TbCoSi (Pnma)

The starting structure is Materials Project mp-22206.

Method
VASP relaxed the atoms and the lattice in PBE, with PBE PAW potentials (Si, Co, Tb_3), a 520 eV cutoff, Gaussian smearing of 0.1 eV and 4×6×4 k-points along the computed cell's own vectors. The spins are collinear and spin–orbit coupling is left out, so no moment has an orbital part. An atom's moment is the part within a sphere round it, so the atoms' moments needn't add up to the cell's.

Computing times, on virtual CPUs of a shared Intel Xeon server
Method | k-points | Work | Runs | Total CPU time
PBE (VASP) | 4×6×4 | 1 cell of 12 atoms, relaxed | 6 | 5.6 h
A total includes any relaxation, mostly from another method's geometry, and further runs for band edges, spin states, other properties or references, whose cells and meshes can differ.

The 4f electrons of Tb are frozen in the core, as in Tb³⁺, so no computed moment includes theirs. By Hund's rules the free ion has 9 μB, from spin and orbit together, and a crystal's field can lower that. The PBE formation energy is against the pure elements, each relaxed by the same method, and has no fitted corrections. In a test on known compounds, such values lay typically 0.05 eV per atom from measured enthalpies, and over 0.18 in one case of ten. It doesn't show whether the crystal is stable against other compounds.

Results
Net spin moment of the 12-atom cell, without the 4f electrons of Tb: PBE gives 0.00 μB
Formation energy: PBE gives −0.709 eV/atom
Volume: PBE gives 16.69 Å³ per atom

In PBE the state given has no atom with a moment of 0.1 μB or more, and no gap or one of under 0.1 eV. Its spins started with sizes of 2.5 μB on Co. The crystal was first relaxed from a start with parallel spins, and two other patterns of signs were then tried at that geometry. Both ended with much the same moments as the first. An order that wasn't tried may lie lower. The relaxation kept the symmetry of the atoms and their starting spins. Any distortions of under 0.02 Å were then averaged out.

Structure
The crystal is orthorhombic, Pnma (No. 62), with a = 6.969 Å, b = 4.213 Å, c = 6.821 Å. These and the sites are of the conventional cell, and the computed one has 12 atoms.

Element | Site | Position | Spin moment in PBE, without the 4f electrons of Tb (μB)
Si | 4c | 0.1924, 1/4, 0.3918 | 0.00
Co | 4c | 0.3575, 1/4, 0.0671 | 0.00
Tb | 4c | 0.0210, 1/4, 0.8154 | 0.00